Relaxed structures: InBr

In InBr, every In atom was replaced by Na or Au. Each began in the structure of InBr, and the atoms and the lattice relaxed within its symmetry.

InBr (Cmcm), relaxed in PBEsol (Quantum ESPRESSO):
{"group": "Cmcm", "cell": {"a": 4.468, "b": 12.02, "c": 4.493}, "sites": [["Br", "4c", 0, 0.1482, 0.25], ["In", "4c", 0, 0.3964, 0.25]]}

NaBr (Cmcm), relaxed in PBEsol (Quantum ESPRESSO):
{"group": "Cmcm", "cell": {"a": 4.013, "b": 12.931, "c": 4.237}, "sites": [["Br", "4c", 0, 0.1305, 0.25], ["Na", "4c", 0, 0.3582, 0.25]]}

AuBr (Cmcm), unstable to distortion according to a learned potential, relaxed in PBEsol (Quantum ESPRESSO):
{"group": "Cmcm", "cell": {"a": 4.055, "b": 11.719, "c": 3.684}, "sites": [["Au", "4c", 0, 0.4114, 0.75], ["Br", "4c", 0, 0.1399, 0.75]]}

NaBr (Cmcm), held on the lattice of InBr, relaxed in PBEsol (Quantum ESPRESSO):
{"group": "Cmcm", "cell": {"a": 4.469, "b": 12.026, "c": 4.493}, "sites": [["Br", "4c", 0, 0.1279, 0.25], ["Na", "4c", 0, 0.3633, 0.25]]}
